Crystal record: GaAlBi2 (Aem2)

GaAlBi2 was derived from GaAlBi2 (I-42d) by rearranging the Al and Ga atoms into a pattern of space group Aem2.

PBEsol: plane-wave DFT (VASP), gave the structure
MACE-MPA-0: machine-learned potential, relaxed for itself
r2SCAN: meta-GGA DFT (VASP), at the PBEsol geometry
HLE16: DFT with a GGA for band gaps (VASP), at the PBEsol geometry

Computing times, on virtual CPUs of a shared Intel Xeon server
Method | k-points | One run
PBEsol (VASP) | 4×4×3 | 3.1 min on 4 CPUs
HLE16 (VASP) | 4×4×3 | 5.6 min on 2 CPUs
r2SCAN (VASP) | 4×4×3 | 2 min on 12 CPUs
HSE06 (VASP) | 2×2×2 | 4.9 min on 16 CPUs
MACE-MPA-0 | n/a | under 1 s on 1 CPU
One run is the wall time to compute the 16-atom cell from scratch, at fixed geometry with those k-points, plus any analysis of its bands, orbitals and charges, which differs between methods.

Optical values are for the mean permittivity over polarisations, from direct transitions, broadened by 0.1 eV or more, and lack excitons, local fields and phonons. They have a k-mesh of their own (6×6×4), which can leave them a few per cent off. In tests on known crystals, the index and extinction at 193 nm were typically 0.1 off, and at times 0.6. HLE16 is the GGA HCTH with its exchange raised by a quarter and its correlation halved, for band gaps.

Formation energy (eV/atom): PBEsol gives 0.087, MACE-MPA-0 gives 0.037
Volume per atom (Å³): PBEsol gives 31.88, MACE-MPA-0 gives 32.82
Reflectance at 589 nm (%): PBEsol gives 40.3, r2SCAN gives 44.1, HLE16 gives 42.8
Refractive index at 589 nm: PBEsol gives 3.53, r2SCAN gives 3.55, HLE16 gives 3.20
Extinction coefficient at 193 nm: PBEsol gives 2.00, r2SCAN gives 2.09, HLE16 gives 1.89
Bulk modulus (GPa): MACE-MPA-0 gives 46

It has no band gap in PBEsol.

At 0 K, MACE-MPA-0 finds no imaginary vibration in a supercell of 64 atoms. In PBEsol it is unstable against its elements.

{"space_group": "Aem2 (No. 39)", "abc_angstrom": [8.997, 8.976, 12.633], "angles": [90, 90, 90], "sites": [["Al", "4c", 0.2503, 0.25, 0.2498], ["Al", "4a", 0, 0, 0.0003], ["Ga", "4b", 0.5, 0, 0.4996], ["Ga", "4c", 0.7483, 0.25, 0.2501], ["Bi", "4c", 0.0015, 0.25, 0.6259], ["Bi", "4c", 0.5005, 0.25, 0.1242], ["Bi", "8d", 0.7492, 0.0007, 0.3751]]}